Crystal record: AuCr2CoO4 (C2/m)

AuCr2CoO4 was built from AuCr2FeO4 (C2/m; itself made from PtCoO2 by substitution) by replacing Fe by Co.

Structure relaxed by PBE in a DFT program. Relaxed separately: the machine-learned potential MACE-MPA-0.

Computing times, on virtual CPUs of a shared Intel Xeon (Granite Rapids) server
Method | k-points | One run
PBE | 13×8×13 | 2.9 min on 12 CPUs
MACE-MPA-0 | n/a | under 1 s on 1 CPU
One run is the wall time to compute the 8-atom cell from scratch, at fixed geometry with those k-points, plus any analysis of its bands, orbitals and charges, which differs between methods.

The density of states is a broadened average over interpolated bands, and can be 20% or more from the value at the Fermi level itself. PBE often misses the gap of magnetic compounds like this one. The spins were started parallel, and another order may lie lower.

Property | Method and value
Formation energy (eV/atom) | PBE gives −1.230
Spin moment per atom (μB) | PBE gives 1.00
Volume per atom (Å³) | PBE gives 11.65, MACE-MPA-0 gives 12.23
Bulk modulus (GPa) | MACE-MPA-0 gives 139
Density of states at E_F (states/eV per atom) | PBE gives 0.29

It has no band gap in PBE, and the states at the Fermi level are mainly Co d.

At 0 K, MACE-MPA-0 finds it unstable, with imaginary vibration in a supercell of 32 atoms (down to 96i cm⁻¹).

{"space_group": "C2/m (No. 12)", "abc_angstrom": [12.065, 3.01, 5.186], "angles": [90, 98.36, 90], "sites": [["O", "4i", 0.3291, 0, 0.439], ["O", "4i", 0.1617, 0, 0.0499], ["Cr", "4i", 0.7468, 0, 0.2451], ["Co", "2a", 0, 0, 0], ["Au", "2d", 0, 0.5, 0.5]]}